Relaxed structures: CaTiO3

Films of CaTiO3 with (10-11) faces were cut to different thicknesses. Each has the bulk's composition, and bare surfaces. Indices refer to the conventional cell of the ordered crystal (R-3). The in-plane lattice was held at the bulk's, and all atoms relaxed.

CaTiO3 (R-3), relaxed in r2SCAN+rVV10:
{"group": "R-3", "cell": {"a": 5.274, "c": 14.939}, "sites": [["Ca", "6c", 0, 0, 0.1366], ["O", "18f", 0.0103, 0.3991, 0.9249], ["Ti", "6c", 0, 0, 0.3503]]}

The (10-11) surface of CaTiO3 (R-3), 4.4 Å film, relaxed in HSE06:
10
Lattice="5.8661 0.0192 0 -2.3812 4.6996 0 0 0 16.7981" pbc="T T F"
O -0.652 3.176 6.589
Ca 1.685 0.756 6.88
O 2.596 2.883 7.506
Ti 4.525 2.381 7.97
O 3.429 0.649 8.346
O 0.046 1.112 8.452
Ti 2.435 4.098 8.828
O -1.502 3.578 9.293
Ca 1.79 1.005 9.918
O 1.746 3.284 10.209

The (10-11) surface of CaTiO3 (R-3), 4.4 Å film, relaxed in PBEsol:
10
Lattice="5.8253 0 0 -2.38 4.6972 0 0 0 16.7981" pbc="T T F"
O -0.641 3.185 6.585
Ca 1.664 0.741 6.886
O 2.561 2.854 7.501
Ti 4.492 2.365 7.974
O 3.392 0.633 8.343
O 0.054 1.112 8.455
Ti 2.399 4.077 8.824
O -1.496 3.588 9.297
Ca 1.781 1.004 9.912
O 1.707 3.258 10.213

The (10-11) surface of CaTiO3 (R-3), 4.4 Å film, relaxed in r2SCAN:
10
Lattice="5.8573 0.0052 0 -2.3889 4.7148 0 0 0 16.7981" pbc="T T F"
O -0.624 3.202 6.602
Ca 1.676 0.776 6.87
O 2.593 2.888 7.481
Ti 4.525 2.38 7.98
O 3.413 0.646 8.344
O 0.053 1.11 8.454
Ti 2.409 4.096 8.818
O -1.516 3.583 9.318
Ca 1.789 0.98 9.928
O 1.701 3.269 10.196

The (10-11) surface of CaTiO3 (R-3), 4.4 Å film, relaxed in r2SCAN+rVV10:
10
Lattice="5.8366 0.0012 0 -2.3837 4.7045 0 0 0 16.7981" pbc="T T F"
O -0.602 3.199 6.614
Ca 1.665 0.79 6.865
O 2.589 2.888 7.466
Ti 4.513 2.372 7.985
O 3.396 0.647 8.34
O 0.056 1.103 8.458
Ti 2.393 4.083 8.814
O -1.52 3.566 9.332
Ca 1.787 0.959 9.933
O 1.671 3.255 10.184

The (10-11) surface of CaTiO3 (R-3), 8.7 Å film, relaxed in HSE06:
20
Lattice="5.8661 0.0192 0 -2.3812 4.6996 0 0 0 21.1589" pbc="T T F"
O -0.909 2.96 6.465
Ca 1.697 0.472 6.809
O 2.502 2.626 7.791
Ti 4.432 2.127 7.891
O 0.003 0.849 8.159
O 3.433 0.341 8.299
Ti 2.453 4.007 9.012
O -1.411 3.289 9.289
Ca 1.688 0.872 9.831
O 1.591 3.086 10.392
O 5.359 0.435 10.767
Ca -0.604 2.63 11.328
O 2.496 0.213 11.87
Ti 2.116 4.214 12.147
O 3.518 3.181 12.86
O 1.081 2.654 13
Ti 2.518 1.395 13.268
O 4.448 0.895 13.368
Ca -0.613 3.031 14.35
O 1.993 0.543 14.694

The (10-11) surface of CaTiO3 (R-3), 8.7 Å film, relaxed in PBEsol:
20
Lattice="5.8253 0 0 -2.38 4.6972 0 0 0 21.1589" pbc="T T F"
O -0.915 2.952 6.463
Ca 1.69 0.446 6.811
O 2.464 2.569 7.814
Ti 4.402 2.094 7.904
O 0.014 0.833 8.155
O 3.401 0.299 8.288
Ti 2.425 3.975 9.019
O -1.396 3.289 9.299
Ca 1.682 0.869 9.821
O 1.555 3.067 10.411
O 5.336 0.424 10.748
Ca -0.617 2.622 11.338
O 2.462 0.202 11.86
Ti 2.086 4.213 12.14
O 3.489 3.192 12.871
O 1.051 2.658 13.004
O 4.427 0.922 13.345
Ti 2.488 1.397 13.255
Ca -0.625 3.045 14.348
O 1.981 0.539 14.696

The (10-11) surface of CaTiO3 (R-3), 8.7 Å film, relaxed in r2SCAN:
20
Lattice="5.8573 0.0052 0 -2.3889 4.7148 0 0 0 21.1589" pbc="T T F"
O -0.901 2.976 6.457
Ca 1.698 0.48 6.79
O 2.487 2.608 7.786
Ti 4.431 2.119 7.891
O 0.01 0.847 8.15
O 3.421 0.321 8.29
Ti 2.436 4.003 9.008
O -1.409 3.299 9.295
Ca 1.687 0.869 9.821
O 1.573 3.083 10.398
O 5.359 0.43 10.76
Ca -0.613 2.638 11.337
O 2.483 0.208 11.864
Ti 2.107 4.224 12.151
O 3.511 3.191 12.869
O 1.064 2.66 13.009
Ti 2.5 1.393 13.268
O 4.444 0.904 13.373
Ca -0.624 3.026 14.369
O 1.975 0.531 14.702

The (10-11) surface of CaTiO3 (R-3), 8.7 Å film, relaxed in r2SCAN+rVV10:
20
Lattice="5.8366 0.0012 0 -2.3837 4.7045 0 0 0 21.1589" pbc="T T F"
O -0.891 2.971 6.462
Ca 1.694 0.489 6.788
O 2.476 2.599 7.788
Ti 4.419 2.112 7.895
O 0.015 0.845 8.155
O 3.408 0.317 8.291
Ti 2.427 3.992 9.013
O -1.405 3.292 9.301
Ca 1.685 0.866 9.82
O 1.563 3.072 10.402
O 5.342 0.427 10.757
Ca -0.617 2.631 11.339
O 2.473 0.205 11.857
Ti 2.094 4.211 12.146
O 3.497 3.181 12.868
O 1.053 2.653 13.004
Ti 2.486 1.387 13.264
O 4.429 0.899 13.371
Ca -0.626 3.008 14.371
O 1.959 0.526 14.697

The (10-11) surface of CaTiO3 (R-3), 13.1 Å film, relaxed in HSE06:
30
Lattice="5.8661 0.0192 0 -2.3812 4.6996 0 0 0 25.5197" pbc="T T F"
O -0.83 3.035 6.469
Ca 1.679 0.581 6.839
O 2.531 2.741 7.68
Ti 4.442 2.198 7.861
O -0.002 0.919 8.215
O 3.413 0.427 8.318
Ti 2.434 4.049 8.967
O -1.438 3.341 9.266
Ca 1.712 0.815 9.948
O 1.539 3.062 10.297
O 5.319 0.369 10.808
Ca -0.613 2.578 11.228
O 2.527 0.073 11.961
Ti 2.088 4.014 12.085
O 3.491 2.898 12.623
O 1.069 2.365 12.897
Ti 2.471 1.25 13.434
O 4.414 0.491 13.559
Ca -0.693 2.666 14.291
O 1.622 0.195 14.711
O 3.02 2.201 15.223
Ca 2.848 4.448 15.571
O 0.131 1.903 16.254
Ti 2.125 1.214 16.553
O 3.527 0.136 17.201
O -1.305 4.325 17.305
Ti 0.117 3.065 17.659
O 2.029 2.522 17.84
Ca 2.88 4.683 18.681
O -0.477 2.209 19.051

The (10-11) surface of CaTiO3 (R-3), 13.1 Å film, relaxed in PBEsol:
30
Lattice="5.8253 0 0 -2.38 4.6972 0 0 0 25.5197" pbc="T T F"
O -0.814 3.042 6.468
Ca 1.678 0.57 6.844
O 2.506 2.705 7.684
Ti 4.423 2.178 7.87
O 0.02 0.92 8.224
O 3.389 0.404 8.312
Ti 2.412 4.024 8.97
O -1.417 3.35 9.274
Ca 1.715 0.812 9.946
O 1.509 3.045 10.303
O 5.307 0.353 10.805
Ca -0.617 2.57 11.228
O 2.5 0.054 11.957
Ti 2.07 4.002 12.091
O 3.47 2.882 12.632
O 1.04 2.355 12.888
Ti 2.441 1.235 13.429
O 4.391 0.486 13.562
Ca -0.698 2.667 14.292
O 1.584 0.187 14.715
O 3.001 2.192 15.216
Ca 2.796 4.425 15.574
O 0.102 1.887 16.246
Ti 2.098 1.213 16.549
O 3.501 0.135 17.207
O -1.335 4.317 17.296
Ti 0.087 3.059 17.65
O 2.005 2.532 17.835
Ca 2.833 4.667 18.676
O -0.501 2.195 19.052

The (10-11) surface of CaTiO3 (R-3), 13.1 Å film, relaxed in r2SCAN:
30
Lattice="5.8573 0.0052 0 -2.3889 4.7148 0 0 0 25.5197" pbc="T T F"
O -0.81 3.052 6.455
Ca 1.684 0.59 6.815
O 2.523 2.731 7.659
Ti 4.448 2.192 7.852
O 0.013 0.922 8.206
O 3.406 0.414 8.304
Ti 2.422 4.044 8.955
O -1.432 3.351 9.263
Ca 1.716 0.811 9.936
O 1.525 3.059 10.291
O 5.324 0.36 10.8
Ca -0.615 2.581 11.225
O 2.515 0.061 11.957
Ti 2.085 4.021 12.087
O 3.487 2.898 12.624
O 1.053 2.365 12.895
Ti 2.455 1.242 13.433
O 4.414 0.487 13.563
Ca -0.703 2.676 14.294
O 1.605 0.188 14.72
O 3.015 2.204 15.229
Ca 2.824 4.452 15.584
O 0.115 1.906 16.256
Ti 2.118 1.219 16.565
O 3.523 0.135 17.216
O -1.33 4.336 17.314
Ti 0.093 3.071 17.667
O 2.017 2.532 17.86
Ca 2.856 4.673 18.705
O -0.507 2.206 19.065

The (10-11) surface of CaTiO3 (R-3), 13.1 Å film, relaxed in r2SCAN+rVV10:
30
Lattice="5.8366 0.0012 0 -2.3837 4.7045 0 0 0 25.5197" pbc="T T F"
O -0.794 3.047 6.464
Ca 1.68 0.598 6.817
O 2.515 2.724 7.662
Ti 4.437 2.184 7.861
O 0.021 0.921 8.219
O 3.395 0.412 8.31
Ti 2.414 4.033 8.962
O -1.427 3.344 9.274
Ca 1.717 0.807 9.941
O 1.514 3.048 10.295
O 5.309 0.355 10.8
Ca -0.616 2.571 11.229
O 2.503 0.055 11.959
Ti 2.073 4.008 12.087
O 3.475 2.889 12.627
O 1.046 2.358 12.893
Ti 2.448 1.238 13.432
O 4.401 0.487 13.56
Ca -0.7 2.674 14.291
O 1.595 0.188 14.719
O 3.006 2.198 15.225
Ca 2.804 4.44 15.579
O 0.111 1.901 16.246
Ti 2.106 1.213 16.557
O 3.509 0.13 17.209
O -1.337 4.324 17.301
Ti 0.083 3.062 17.659
O 2.005 2.523 17.857
Ca 2.84 4.649 18.702
O -0.522 2.199 19.055

The (10-11) surface of CaTiO3 (R-3), 17.4 Å film, relaxed in HSE06:
40
Lattice="5.8661 0.0192 0 -2.3812 4.6996 0 0 0 29.8805" pbc="T T F"
O -0.861 3.02 6.483
Ca 1.675 0.556 6.829
O 2.51 2.713 7.713
Ti 4.429 2.18 7.882
O -0.013 0.892 8.196
O 3.405 0.406 8.314
Ti 2.425 4.041 8.978
O -1.448 3.318 9.292
Ca 1.681 0.834 9.916
O 1.53 3.073 10.328
O 5.316 0.396 10.795
Ca -0.641 2.607 11.307
O 2.521 0.146 11.921
Ti 2.07 4.058 12.071
O 3.462 2.973 12.694
O 1.041 2.436 12.948
Ti 2.454 1.291 13.41
O 4.398 0.574 13.512
Ca -0.664 2.627 14.448
O 1.567 0.179 14.632
O 2.982 2.126 15.248
Ca 2.833 4.378 15.433
O 0.152 1.732 16.368
Ti 2.096 1.014 16.471
O 1.128 4.569 16.932
O -1.293 4.032 17.186
Ti 0.098 2.947 17.81
O 2.029 2.16 17.96
Ca 2.81 4.398 18.573
O -0.766 1.909 19.085
O 0.639 3.931 19.553
Ca 2.869 1.471 19.965
O 3.617 3.687 20.588
Ti -0.256 2.964 20.902
O 1.145 1.899 21.567
O 4.563 1.413 21.685
Ti 0.121 0.125 21.998
O -0.342 4.292 22.167
Ca 2.875 1.749 23.052
O 3.029 3.985 23.398

The (10-11) surface of CaTiO3 (R-3), 17.4 Å film, relaxed in PBEsol:
40
Lattice="5.8253 0 0 -2.38 4.6972 0 0 0 29.8805" pbc="T T F"
O -0.86 3.021 6.499
Ca 1.678 0.537 6.84
O 2.48 2.662 7.753
Ti 4.409 2.154 7.914
O 0.009 0.882 8.202
O 3.383 0.373 8.317
Ti 2.406 4.017 9.001
O -1.425 3.321 9.325
Ca 1.68 0.847 9.91
O 1.503 3.068 10.363
O 5.307 0.404 10.789
Ca -0.646 2.618 11.351
O 2.5 0.169 11.916
Ti 2.054 4.079 12.08
O 3.443 3.016 12.749
O 1.018 2.476 12.981
Ti 2.43 1.308 13.413
O 4.387 0.631 13.496
Ca -0.655 2.638 14.502
O 1.538 0.182 14.619
O 2.973 2.104 15.262
Ca 2.786 4.344 15.378
O 0.123 1.655 16.384
Ti 2.081 0.977 16.468
O 1.113 4.507 16.899
O -1.313 3.966 17.131
Ti 0.077 2.904 17.801
O 2.011 2.116 17.965
Ca 2.777 4.365 18.529
O -0.796 1.881 19.091
O 0.628 3.915 19.517
Ca 2.83 1.438 19.971
O 3.555 3.662 20.555
Ti -0.275 2.966 20.88
O 1.127 1.912 21.564
O 4.501 1.403 21.679
Ti 0.102 0.131 21.966
O -0.35 4.321 22.128
Ca 2.832 1.749 23.04
O 2.99 3.961 23.382

The (10-11) surface of CaTiO3 (R-3), 17.4 Å film, relaxed in r2SCAN:
40
Lattice="5.8573 0.0052 0 -2.3889 4.7148 0 0 0 29.8805" pbc="T T F"
O -0.851 3.037 6.472
Ca 1.683 0.563 6.801
O 2.5 2.694 7.709
Ti 4.434 2.173 7.882
O 0.002 0.89 8.177
O 3.399 0.389 8.298
Ti 2.414 4.04 8.971
O -1.44 3.327 9.299
Ca 1.683 0.843 9.893
O 1.518 3.081 10.334
O 5.324 0.406 10.779
Ca -0.644 2.626 11.328
O 2.513 0.167 11.906
Ti 2.069 4.09 12.068
O 3.459 3.016 12.723
O 1.029 2.473 12.969
Ti 2.441 1.306 13.406
O 4.404 0.614 13.496
Ca -0.664 2.643 14.485
O 1.555 0.18 14.62
O 2.983 2.119 15.261
Ca 2.813 4.371 15.396
O 0.133 1.685 16.384
Ti 2.096 0.993 16.475
O 1.12 4.541 16.911
O -1.311 3.997 17.157
Ti 0.08 2.924 17.812
O 2.024 2.132 17.975
Ca 2.793 4.387 18.552
O -0.787 1.893 19.102
O 0.63 3.933 19.546
Ca 2.855 1.456 19.988
O 3.589 3.687 20.581
Ti -0.265 2.974 20.91
O 1.138 1.91 21.582
O 4.536 1.409 21.703
Ti 0.104 0.126 21.999
O -0.351 4.32 22.172
Ca 2.854 1.736 23.079
O 3 3.976 23.408

The (10-11) surface of CaTiO3 (R-3), 17.4 Å film, relaxed in r2SCAN+rVV10:
40
Lattice="5.8366 0.0012 0 -2.3837 4.7045 0 0 0 29.8805" pbc="T T F"
O -0.84 3.04 6.499
Ca 1.682 0.577 6.812
O 2.49 2.689 7.732
Ti 4.423 2.171 7.909
O 0.009 0.891 8.194
O 3.389 0.39 8.316
Ti 2.406 4.036 8.993
O -1.435 3.322 9.331
Ca 1.68 0.851 9.901
O 1.507 3.081 10.359
O 5.309 0.418 10.783
Ca -0.65 2.63 11.364
O 2.503 0.188 11.911
Ti 2.054 4.099 12.074
O 3.444 3.044 12.757
O 1.021 2.498 12.996
Ti 2.434 1.324 13.413
O 4.396 0.653 13.486
Ca -0.656 2.646 14.522
O 1.544 0.187 14.611
O 2.976 2.103 15.269
Ca 2.792 4.348 15.358
O 0.124 1.637 16.395
Ti 2.085 0.966 16.467
O 1.115 4.496 16.884
O -1.308 3.951 17.123
Ti 0.082 2.895 17.806
O 2.017 2.102 17.969
Ca 2.786 4.365 18.516
O -0.789 1.872 19.097
O 0.629 3.914 19.522
Ca 2.84 1.439 19.979
O 3.572 3.672 20.55
Ti -0.27 2.959 20.887
O 1.131 1.9 21.565
O 4.51 1.399 21.686
Ti 0.097 0.119 21.972
O -0.354 4.306 22.148
Ca 2.837 1.713 23.068
O 2.976 3.955 23.381
